Magnetic moments of Na4FeF7 (F-43m)

The starting structure is that of Li4VF7 (F-43m), with V replaced by Fe, and Li replaced by Na.

Method
VASP relaxed the atoms and the lattice in PBE+U, with PBE PAW potentials (F, Na_pv, Fe_pv), a 520 eV cutoff, Gaussian smearing of 0.05 eV, U = 5.3 eV on Fe d and 4×4×4 k-points along the computed cell's own vectors. r2SCAN was run once at that geometry, with no U, from the same starting spins. The spins are collinear and spin–orbit coupling is left out, so no moment has an orbital part. An atom's moment is the part within a sphere round it, so the atoms' moments needn't add up to the cell's. In a test, such moments on V to Ni lay typically 0.2 to 0.4 μB from measured ordered moments. In a test, a search of spin orders like the one below ended with antiparallel spins for three in four known antiferromagnets, and with parallel ones for seven in eight ferromagnets.

Computing times, on virtual CPUs of a shared Intel Xeon server
Method | k-points | Work | Runs | Total CPU time
PBE+U (VASP) | 4×4×4 | 1 cell of 12 atoms, relaxed | 6 | 3.4 h
r2SCAN (VASP) | 4×4×4 | 1 cell of 12 atoms, fixed geometry | 1 | 16 min
A total includes any relaxation, mostly from another method's geometry, and further runs for band edges, spin states, other properties or references, whose cells and meshes can differ.

The PBE+U formation energy is against the pure elements, each relaxed by the same method but with no U on Fe. It includes the fitted corrections of Wang et al. (2021) that the Materials Project uses: −0.462 eV for each F and −2.256 eV for each Fe. In a test on known compounds, such values lay typically 0.05 eV per atom from measured enthalpies, and over 0.18 in one case of ten. It doesn't show whether the crystal is stable against other compounds.

Structure
The crystal is cubic (F-43m). Its 12-atom cell in extended XYZ format, in Å:
12
Lattice="0 4.7046 4.7046 4.7046 0 4.7046 4.7046 4.7046 0" pbc="T T T"
F 2.707 4.705 4.705
F 4.705 2.707 4.705
F 4.705 4.705 2.707
F 6.702 4.705 4.705
F 2.352 2.352 2.352
F 4.705 4.705 6.702
F 4.705 6.702 4.705
Na 1.167 1.167 1.167
Na 1.167 3.537 3.537
Na 3.537 1.167 3.537
Na 3.537 3.537 1.167
Fe 4.705 4.705 4.705

Spin moments in μB, in the same order of atoms:
PBE+U: 0.07 0.07 0.07 0.07 0.00 0.07 0.07 0.00 0.00 0.00 0.00 4.45
r2SCAN: 0.09 0.09 0.09 0.09 0.00 0.09 0.09 0.00 0.00 0.00 0.00 4.31

Results
Property | Method and value
Net spin moment of the 12-atom cell | PBE+U gives 5.00 μB, r2SCAN gives 5.00 μB
Formation energy | PBE+U gives −2.791 eV/atom
Volume | PBE+U gives 17.35 Å³ per atom

In PBE+U the state given has parallel spins, and a gap at the computed k-points. Its spins started with sizes of 5 μB on Fe. The crystal was first relaxed from a start with parallel spins, and two other patterns of signs were then tried at that geometry. The first state is the one given. The nearest other had antiparallel spins that cancel, and lay within 1 meV per atom of Fe of it, above or below. So small a difference leaves the true order open. The relaxation kept the symmetry of the atoms and their starting spins. Any distortions of under 0.02 Å were then averaged out.